Relaxed structures: Ta2PdC

One point defect at a time was put into Ta2PdC: Pd-on-Ta antisite; N interstitial. The perfect cell has 28 atoms. Its lattice was held, and the atoms relaxed.

Ta2PdC (R-3m), relaxed in r2SCAN+SOC:
{"group": "R-3m", "cell": {"a": 3.08, "c": 20.693}, "sites": [["C", "3b", 0, 0, 0.5], ["Pd", "3a", 0, 0, 0], ["Ta", "6c", 0, 0, 0.2262]]}

A neutral Pd-on-Ta antisite in Ta2PdC (R-3m), 28-atom cell, relaxed in r2SCAN:
{"group": "R3", "cell": {"a": 8.152, "c": 20.694}, "sites": [["C", "3a", 0, 0, 0.0723], ["C", "9b", 0.05, 0.8032, 0.737], ["C", "9b", 0.1416, 0.4292, 0.0713], ["Pd", "3a", 0, 0, 0.5706], ["Pd", "3a", 0, 0, 0.8015], ["Pd", "9b", 0.0354, 0.7991, 0.2384], ["Pd", "9b", 0.12, 0.3994, 0.5727], ["Ta", "3a", 0, 0, 0.3452], ["Ta", "9b", 0.0463, 0.8062, 0.4636], ["Ta", "9b", 0.056, 0.8204, 0.0096], ["Ta", "9b", 0.1428, 0.4258, 0.797], ["Ta", "9b", 0.1476, 0.434, 0.3471]]}

A neutral Pd-on-Ta antisite in Ta2PdC (R-3m), 28-atom cell, relaxed in PBEsol:
{"group": "R3", "cell": {"a": 8.105, "c": 20.584}, "sites": [["C", "3a", 0, 0, 0.6438], ["C", "9b", 0.0499, 0.8038, 0.3085], ["C", "9b", 0.1417, 0.429, 0.643], ["Pd", "3a", 0, 0, 0.1423], ["Pd", "3a", 0, 0, 0.37], ["Pd", "9b", 0.0384, 0.802, 0.8099], ["Pd", "9b", 0.1253, 0.405, 0.144], ["Ta", "3a", 0, 0, 0.9168], ["Ta", "9b", 0.0469, 0.8066, 0.0353], ["Ta", "9b", 0.0556, 0.8194, 0.5814], ["Ta", "9b", 0.1427, 0.4259, 0.3688], ["Ta", "9b", 0.1466, 0.4329, 0.9181]]}

A neutral Pd-on-Ta antisite in Ta2PdC (R-3m), 28-atom cell, relaxed in r2SCAN+SOC:
{"group": "R3", "cell": {"a": 8.148, "c": 20.693}, "sites": [["C", "3a", 0, 0, 0.0722], ["C", "9b", 0.0498, 0.8033, 0.7371], ["C", "9b", 0.1415, 0.4292, 0.0713], ["Pd", "3a", 0, 0, 0.5706], ["Pd", "3a", 0, 0, 0.8017], ["Pd", "9b", 0.0356, 0.7991, 0.2383], ["Pd", "9b", 0.1202, 0.3997, 0.5727], ["Ta", "3a", 0, 0, 0.3452], ["Ta", "9b", 0.0461, 0.8062, 0.4636], ["Ta", "9b", 0.0557, 0.82, 0.0096], ["Ta", "9b", 0.1429, 0.426, 0.797], ["Ta", "9b", 0.1474, 0.4338, 0.3471]]}

A neutral N interstitial in Ta2PdC (R-3m), 28-atom cell, relaxed in r2SCAN:
{"group": "R3", "cell": {"a": 8.152, "c": 20.694}, "sites": [["C", "3a", 0, 0, 0.793], ["C", "9b", 0.0495, 0.8108, 0.4527], ["C", "9b", 0.1421, 0.4293, 0.7857], ["N", "3a", 0, 0, 0.6686], ["Pd", "3a", 0, 0, 0.2844], ["Pd", "9b", 0.0502, 0.8118, 0.9527], ["Pd", "9b", 0.1231, 0.4001, 0.2832], ["Ta", "3a", 0, 0, 0.0591], ["Ta", "3a", 0, 0, 0.512], ["Ta", "9b", 0.0457, 0.8073, 0.1779], ["Ta", "9b", 0.0475, 0.8149, 0.7266], ["Ta", "9b", 0.1387, 0.4248, 0.5129], ["Ta", "9b", 0.147, 0.4289, 0.0601]]}

A neutral N interstitial in Ta2PdC (R-3m), 28-atom cell, relaxed in PBEsol:
{"group": "R3", "cell": {"a": 8.105, "c": 20.584}, "sites": [["C", "3a", 0, 0, 0.0776], ["C", "9b", 0.0498, 0.811, 0.7386], ["C", "9b", 0.1421, 0.4293, 0.0714], ["N", "3a", 0, 0, 0.9516], ["Pd", "3a", 0, 0, 0.5702], ["Pd", "9b", 0.0502, 0.8117, 0.2382], ["Pd", "9b", 0.1231, 0.4016, 0.5698], ["Ta", "3a", 0, 0, 0.3448], ["Ta", "3a", 0, 0, 0.7981], ["Ta", "9b", 0.0459, 0.8077, 0.4639], ["Ta", "9b", 0.0473, 0.8144, 0.0123], ["Ta", "9b", 0.1389, 0.4253, 0.7987], ["Ta", "9b", 0.1472, 0.429, 0.3459]]}

A neutral N interstitial in Ta2PdC (R-3m), 28-atom cell, relaxed in r2SCAN+SOC:
{"group": "R3", "cell": {"a": 8.148, "c": 20.693}, "sites": [["C", "3a", 0, 0, 0.793], ["C", "9b", 0.0495, 0.8107, 0.4527], ["C", "9b", 0.1421, 0.4293, 0.7857], ["N", "3a", 0, 0, 0.6686], ["Pd", "3a", 0, 0, 0.2845], ["Pd", "9b", 0.0501, 0.8118, 0.9527], ["Pd", "9b", 0.1228, 0.4, 0.2831], ["Ta", "3a", 0, 0, 0.059], ["Ta", "3a", 0, 0, 0.5121], ["Ta", "9b", 0.0458, 0.8075, 0.1779], ["Ta", "9b", 0.0475, 0.8149, 0.7266], ["Ta", "9b", 0.1388, 0.4249, 0.5129], ["Ta", "9b", 0.147, 0.4291, 0.0601]]}
